Relaxed structures: TlCuSe

In TlCuSe, every Cu atom was replaced by Ag or Au. Each began in the structure of TlCuSe, and the atoms and the lattice relaxed within its symmetry.

TlCuSe (P4/nmm), relaxed in rev-vdW-DF2 (VASP):
{"group": "P4/nmm", "origin": 2, "cell": {"a": 4.095, "c": 8.149}, "sites": [["Cu", "2a", 0.25, 0.75, 0], ["Se", "2c", 0.25, 0.25, 0.1828], ["Tl", "2c", 0.25, 0.25, 0.655]]}

TlCuSe (P4/nmm), relaxed in LDA (GPAW):
{"group": "P4/nmm", "origin": 2, "cell": {"a": 3.894, "c": 8.193}, "sites": [["Cu", "2a", 0.25, 0.75, 0], ["Se", "2c", 0.25, 0.25, 0.1847], ["Tl", "2c", 0.25, 0.25, 0.6434]]}

TlCuSe (P4/nmm), relaxed in BEEF-vdW (VASP):
{"group": "P4/nmm", "origin": 2, "cell": {"a": 4.211, "c": 8.387}, "sites": [["Cu", "2a", 0.25, 0.75, 0], ["Se", "2c", 0.25, 0.25, 0.1768], ["Tl", "2c", 0.25, 0.25, 0.6668]]}

TlCuSe (P4/nmm), relaxed in optB88-vdW (SIESTA) (doubtful: it relaxed to a cell whose proportions differ from the given one's by over 8%):
{"group": "P4/nmm", "origin": 2, "cell": {"a": 4.219, "c": 7.92}, "sites": [["Cu", "2a", 0.25, 0.75, 0], ["Se", "2c", 0.25, 0.25, 0.185], ["Tl", "2c", 0.25, 0.25, 0.6597]]}

TlAgSe (P4/nmm), relaxed in r2SCAN+rVV10 (VASP):
{"group": "P4/nmm", "origin": 2, "cell": {"a": 4.307, "c": 8.118}, "sites": [["Ag", "2a", 0.25, 0.75, 0], ["Se", "2c", 0.25, 0.25, 0.2145], ["Tl", "2c", 0.25, 0.25, 0.6514]]}

TlAgSe (P4/nmm), relaxed in rev-vdW-DF2 (VASP):
{"group": "P4/nmm", "origin": 2, "cell": {"a": 4.349, "c": 8.037}, "sites": [["Ag", "2a", 0.25, 0.75, 0], ["Se", "2c", 0.25, 0.25, 0.2158], ["Tl", "2c", 0.25, 0.25, 0.6549]]}

TlAgSe (P4/nmm), relaxed in LDA (GPAW):
{"group": "P4/nmm", "origin": 2, "cell": {"a": 4.222, "c": 7.806}, "sites": [["Ag", "2a", 0.25, 0.75, 0], ["Se", "2c", 0.25, 0.25, 0.2183], ["Tl", "2c", 0.25, 0.25, 0.6539]]}

TlAgSe (P4/nmm), relaxed in BEEF-vdW (VASP):
{"group": "P4/nmm", "origin": 2, "cell": {"a": 4.488, "c": 8.245}, "sites": [["Ag", "2a", 0.25, 0.75, 0], ["Se", "2c", 0.25, 0.25, 0.2118], ["Tl", "2c", 0.25, 0.25, 0.6617]]}

TlAuSe (P4/nmm), unstable to distortion according to a learned potential, relaxed in rev-vdW-DF2 (VASP):
{"group": "P4/nmm", "origin": 2, "cell": {"a": 4.168, "c": 8.493}, "sites": [["Au", "2a", 0.25, 0.75, 0], ["Se", "2c", 0.25, 0.25, 0.224], ["Tl", "2c", 0.25, 0.25, 0.6462]]}

TlAuSe (P4/nmm), unstable to distortion according to a learned potential, relaxed in LDA (GPAW):
{"group": "P4/nmm", "origin": 2, "cell": {"a": 4.042, "c": 8.347}, "sites": [["Au", "2a", 0.25, 0.75, 0], ["Se", "2c", 0.25, 0.25, 0.2284], ["Tl", "2c", 0.25, 0.25, 0.6397]]}

TlAuSe (P4/nmm), unstable to distortion according to a learned potential, relaxed in BEEF-vdW (VASP) (doubtful: it relaxed to a cell whose proportions differ from the given one's by over 8%):
{"group": "P4/nmm", "origin": 2, "cell": {"a": 4.446, "c": 8.33}, "sites": [["Au", "2a", 0.25, 0.75, 0], ["Se", "2c", 0.25, 0.25, 0.2151], ["Tl", "2c", 0.25, 0.25, 0.6709]]}

TlAuSe (P4/nmm), unstable to distortion according to a learned potential, relaxed in optB88-vdW (SIESTA) (doubtful: it relaxed to a cell whose proportions differ from the given one's by over 8%):
{"group": "P4/nmm", "origin": 2, "cell": {"a": 4.348, "c": 8.176}, "sites": [["Au", "2a", 0.25, 0.75, 0], ["Se", "2c", 0.25, 0.25, 0.2267], ["Tl", "2c", 0.25, 0.25, 0.6604]]}
